Relaxed structures: Sn2GeSi

Biaxial strain was applied to Sn2GeSi in the (100) plane. Positive strain is tensile. Indices refer to the conventional cell of the ordered crystal (Pmm2). On the tetragonal axes of the simpler crystal in which Ge and Sn aren't told apart, (100) is of the type {100}. The atoms and the rest of the lattice relaxed, so that the only stress is the imposed one.

Sn2GeSi (Pmm2), relaxed in r2SCAN (VASP):
{"group": "Pmm2", "cell": {"a": 4.242, "b": 4.295, "c": 6.115}, "sites": [["Ge", "1b", 0, 0.5, 0.7291], ["Si", "1d", 0.5, 0.5, 0.5156], ["Sn", "1a", 0, 0, 0.9815], ["Sn", "1c", 0.5, 0, 0.2738]]}

Sn2GeSi (Pmm2), -0.75% biaxial strain in the (100) plane, relaxed in r2SCAN (VASP):
{"group": "Pmm2", "cell": {"a": 4.259, "b": 4.263, "c": 6.069}, "sites": [["Ge", "1b", 0, 0.5, 0.7283], ["Si", "1d", 0.5, 0.5, 0.5164], ["Sn", "1a", 0, 0, 0.9823], ["Sn", "1c", 0.5, 0, 0.273]]}

Sn2GeSi (Pmm2), -0.75% biaxial strain in the (100) plane, relaxed in PBEsol (VASP):
{"group": "Pmm2", "cell": {"a": 4.248, "b": 4.254, "c": 6.049}, "sites": [["Ge", "1b", 0, 0.5, 0.7277], ["Si", "1d", 0.5, 0.5, 0.5169], ["Sn", "1a", 0, 0, 0.982], ["Sn", "1c", 0.5, 0, 0.2734]]}

Sn2GeSi (Pmm2), +0.75% biaxial strain in the (100) plane, relaxed in r2SCAN (VASP):
{"group": "Pmm2", "cell": {"a": 4.225, "b": 4.327, "c": 6.161}, "sites": [["Ge", "1b", 0, 0.5, 0.7299], ["Si", "1d", 0.5, 0.5, 0.5149], ["Sn", "1a", 0, 0, 0.9807], ["Sn", "1c", 0.5, 0, 0.2746]]}

Sn2GeSi (Pmm2), +0.75% biaxial strain in the (100) plane, relaxed in PBEsol (VASP):
{"group": "Pmm2", "cell": {"a": 4.206, "b": 4.319, "c": 6.14}, "sites": [["Ge", "1b", 0, 0.5, 0.7298], ["Si", "1d", 0.5, 0.5, 0.5149], ["Sn", "1a", 0, 0, 0.9801], ["Sn", "1c", 0.5, 0, 0.2753]]}

Sn2GeSi (Pmm2), +1.5% biaxial strain in the (100) plane, relaxed in r2SCAN (VASP):
{"group": "Pmm2", "cell": {"a": 4.209, "b": 4.359, "c": 6.207}, "sites": [["Ge", "1b", 0, 0.5, 0.7306], ["Si", "1d", 0.5, 0.5, 0.5142], ["Sn", "1a", 0, 0, 0.9799], ["Sn", "1c", 0.5, 0, 0.2753]]}

Sn2GeSi (Pmm2), +1.5% biaxial strain in the (100) plane, relaxed in PBEsol (VASP):
{"group": "Pmm2", "cell": {"a": 4.185, "b": 4.351, "c": 6.186}, "sites": [["Ge", "1b", 0, 0.5, 0.7306], ["Si", "1d", 0.5, 0.5, 0.5141], ["Sn", "1a", 0, 0, 0.979], ["Sn", "1c", 0.5, 0, 0.2763]]}

Sn2GeSi (Pmm2), +1.5% biaxial strain in the (100) plane, other dimensions held, relaxed in r2SCAN (VASP):
{"group": "Pmm2", "cell": {"a": 4.242, "b": 4.359, "c": 6.207}, "sites": [["Ge", "1b", 0, 0.5, 0.7303], ["Si", "1d", 0.5, 0.5, 0.5145], ["Sn", "1a", 0, 0, 0.9806], ["Sn", "1c", 0.5, 0, 0.2746]]}

Sn2GeSi (Pmm2), +1.5% biaxial strain in the (100) plane, other dimensions held, relaxed in PBEsol (VASP):
{"group": "Pmm2", "cell": {"a": 4.226, "b": 4.351, "c": 6.186}, "sites": [["Ge", "1b", 0, 0.5, 0.7301], ["Si", "1d", 0.5, 0.5, 0.5145], ["Sn", "1a", 0, 0, 0.98], ["Sn", "1c", 0.5, 0, 0.2753]]}
